Sr3GeH2 (Cmcm)

Sr3GeH2 was modelled from Ca3PbH2 (Cmcm) by replacing Ca by Sr, then replacing Pb by Ge.

Our DFT code relaxed the cell in HSE06, with our DFT code's soft PAW datasets, plane waves to 420 eV, Gaussian smearing of 0.02 eV. A copy was also relaxed with r2SCAN (our DFT code), the machine-learned potential PET-OMat-S and r2SCAN+rVV10 (our DFT code).

Computing times, on virtual CPUs of a shared AMD EPYC server
Method | k-points | One run
HSE06 (our DFT code) | 4×4×5 | 53 s on 4 CPUs
HSE06 (VASP) | 2×2×3 | not given
r2SCAN (our DFT code) | 4×4×5 | 50 s on 1 CPU
r2SCAN+rVV10 (our DFT code) | 4×4×5 | 34 s on 1 CPU
ωB97X (VASP) | 2×2×3 | not given
PET-OMat-S | n/a | under 1 s on 1 CPU
One run is the wall time to compute the 12-atom cell from scratch, at fixed geometry with those k-points, plus any analysis of its bands, orbitals and charges, which differs between methods. Semilocal runs correct the energies, forces and stresses of HSE06 (VASP) for a coarse k-mesh, and a single run's time leaves them out.

data_Sr3GeH2
_symmetry_space_group_name_H-M 'Cmcm'
_symmetry_Int_Tables_number 63
_cell_length_a 9.424
_cell_length_b 12.463
_cell_length_c 5.224
_cell_angle_alpha 90
_cell_angle_beta 90
_cell_angle_gamma 90
loop_
_atom_site_label
_atom_site_fract_x
_atom_site_fract_y
_atom_site_fract_z
H1 0.1592 0 0
Sr1 0 0.1099 0.75
Sr2 0.301 0.122 0.25
Ge1 0 0.2898 0.25

Property | HSE06 | r2SCAN | PET-OMat-S | r2SCAN+rVV10
Band gap (eV) | 0.77 | 0.62 | n/a | 0.60
Formation energy (eV/atom) | −0.543 | −0.610 | −0.498 | −0.626
Volume per atom (Å³) | 25.56 | 25.45 | 25.83 | 25.06
Bulk modulus (GPa) | n/a | n/a | 28 | n/a
Harmonic-mean electron mass (m_e) | n/a | 0.254 | n/a | 0.248
Harmonic-mean hole mass (m_e) | n/a | 0.82 | n/a | 0.80

In HSE06 the gap is direct; the valence edge is mainly Ge p; the conduction edge is mainly Sr d. ωB97X typically makes a semiconductor's gap 4.2 eV too wide. The hybrid ωB97X in the program VASP disagrees on the band gap, giving 4.41 eV. PBEsol in our DFT code disagrees on the band gap, giving 0.26 eV.

At 0 K, PBEsol in our DFT code finds no imaginary vibration at the zone centre.